Relaxed structures: AgPdIn2Bi2

In AgPdIn2Bi2, every Pd atom was replaced by Co or Ni. Each began in the structure of AgPdIn2Bi2, and the atoms and the lattice relaxed within its symmetry.

AgPdIn2Bi2 (F222), relaxed in rev-vdW-DF2 (VASP):
{"group": "F222", "cell": {"a": 5.773, "b": 9.886, "c": 9.969}, "sites": [["Ag", "4b", 0, 0, 0.5], ["Bi", "8i", 0.25, 0.0889, 0.25], ["In", "8h", 0.25, 0.25, 0.5905], ["Pd", "4a", 0, 0, 0]]}

AgPdIn2Bi2 (F222), relaxed in mBEEF (VASP):
{"group": "F222", "cell": {"a": 5.76, "b": 9.819, "c": 9.829}, "sites": [["Ag", "4b", 0, 0, 0.5], ["Bi", "8i", 0.25, 0.0886, 0.25], ["In", "8h", 0.25, 0.25, 0.5902], ["Pd", "4a", 0, 0, 0]]}

AgCoIn2Bi2 (F222), spin-polarized, relaxed in PBEsol (our DFT code):
{"group": "F222", "cell": {"a": 5.631, "b": 9.571, "c": 9.648}, "sites": [["Ag", "4b", 0, 0, 0.5], ["Bi", "8h", 0.25, 0.25, 0.5877], ["Co", "4a", 0, 0, 0], ["In", "8i", 0.25, 0.0865, 0.25]]}

AgCoIn2Bi2 (F222), spin-polarized, relaxed in HSE06 (our DFT code) (doubtful: it relaxed to a cell whose proportions differ from the given one's by over 8%):
{"group": "F222", "cell": {"a": 5.61, "b": 9.928, "c": 10.303}, "sites": [["Ag", "4b", 0, 0, 0.5], ["Bi", "8h", 0.25, 0.25, 0.5936], ["Co", "4a", 0, 0, 0], ["In", "8i", 0.25, 0.0878, 0.25]]}

AgNiIn2Bi2 (F222), relaxed in PBEsol (our DFT code):
{"group": "F222", "cell": {"a": 5.619, "b": 9.673, "c": 9.702}, "sites": [["Ag", "4b", 0, 0, 0.5], ["Bi", "8h", 0.25, 0.25, 0.5873], ["In", "8i", 0.25, 0.087, 0.25], ["Ni", "4a", 0, 0, 0]]}

AgNiIn2Bi2 (F222), relaxed in rev-vdW-DF2 (VASP):
{"group": "F222", "cell": {"a": 5.673, "b": 9.809, "c": 9.837}, "sites": [["Ag", "4b", 0, 0, 0.5], ["Bi", "8h", 0.25, 0.25, 0.5878], ["In", "8i", 0.25, 0.0874, 0.25], ["Ni", "4a", 0, 0, 0]]}

AgNiIn2Bi2 (F222), relaxed in mBEEF (VASP):
{"group": "F222", "cell": {"a": 5.648, "b": 9.671, "c": 9.762}, "sites": [["Ag", "4b", 0, 0, 0.5], ["Bi", "8h", 0.25, 0.25, 0.5873], ["In", "8i", 0.25, 0.087, 0.25], ["Ni", "4a", 0, 0, 0]]}

AgNiIn2Bi2 (F222), relaxed in HSE06 (our DFT code):
{"group": "F222", "cell": {"a": 5.623, "b": 9.682, "c": 9.98}, "sites": [["Ag", "4b", 0, 0, 0.5], ["Bi", "8h", 0.25, 0.25, 0.5901], ["In", "8i", 0.25, 0.0871, 0.25], ["Ni", "4a", 0, 0, 0]]}
